BaAl4O7 (Pmn21)

The starting structure is a calculated one from the Alexandria database (agm006045817).

Method
Structure relaxed by r2SCAN in the program VASP. Relaxed separately: PBEsol (VASP) and the machine-learned potential SevenNet-l3i5+D3(BJ).

Computing times, on virtual CPUs of a shared Intel Xeon server
Method | k-points | One run
r2SCAN (VASP) | 2×4×4 | 4.6 min on 4 CPUs
PBEsol (VASP) | 2×4×4 | 3.8 min on 2 CPUs
rSCAN (VASP) | 2×4×4 | 8 min on 4 CPUs
HLE17 (VASP) | 2×4×4 | 19 min on 4 CPUs
r2SCAN0 (VASP) | 1×2×3 | 4.9 min on 8 CPUs
HSE06 (VASP) | 1×2×3 | 4.2 min on 8 CPUs
G0W0@r2SCAN (VASP) | 1×2×2 | 14 min on 16 CPUs
evGW0@r2SCAN (VASP) | 1×2×2 | 13 min on 16 CPUs
SevenNet-l3i5+D3(BJ) | n/a | 1.6 s on 1 CPU
One run is the wall time to compute the 24-atom cell from scratch, at fixed geometry with those k-points, plus any analysis of its bands, orbitals and charges, which differs between methods.

Optical values are for the mean permittivity over polarisations, from direct transitions, broadened by 0.1 eV or more, and lack excitons, local fields and phonons. They have a k-mesh of their own (4×6×6), which can leave them a few per cent off. The onset of absorption is not the band gap. In tests on known crystals, it was typically 23% too low in PBEsol and 8% too low in r2SCAN. In tests on transparent crystals, the index at 589 nm was typically 11% too high in PBEsol and 6% too high in r2SCAN. In tests on known crystals, the index and extinction at 193 nm were typically 0.1 off, and at times 0.6. A method whose gap is too narrow can find absorption in a crystal that is really transparent at that wavelength.

Structure
data_BaAl4O7
_symmetry_space_group_name_H-M 'Pmn21'
_symmetry_Int_Tables_number 31
_cell_length_a 12.828
_cell_length_b 5.149
_cell_length_c 4.9
_cell_angle_alpha 90
_cell_angle_beta 90
_cell_angle_gamma 90
loop_
_atom_site_label
_atom_site_fract_x
_atom_site_fract_y
_atom_site_fract_z
O1 0 0.2031 0.6466
O2 0.1324 0.2648 0.1843
O3 0.3635 0.3516 0.1054
O4 0.2232 0.1359 0.687
Al1 0.1188 0.3204 0.533
Al2 0.2505 0.1779 0.0419
Ba1 0 0.8218 0.0131

Ba has 5 O at 2.66 to 2.96 Å; Al has 4 O at 1.73 to 1.81 Å.

Properties
Property | r2SCAN | PBEsol | SevenNet-l3i5+D3(BJ)
Formation energy (eV/atom) | −3.348 | −3.086 | −3.074
Onset of strong absorption (10 per μm), in eV | 6.60 | 5.73 | n/a
Reflectance at 589 nm (%) | 6.4 | 7.8 | n/a
Refractive index at 589 nm | 1.68 | 1.78 | n/a
Extinction coefficient at 193 nm | 0.13 | 0.36 | n/a
Mean static permittivity | n/a | 11.3 | n/a
Bulk modulus (GPa) | n/a | 38 | 49
Long-wavelength refractive index | n/a | 1.73 | n/a
Shear modulus (GPa) | n/a | 35 | 37

Stability
At 0 K, PBEsol finds no imaginary vibration at the zone centre.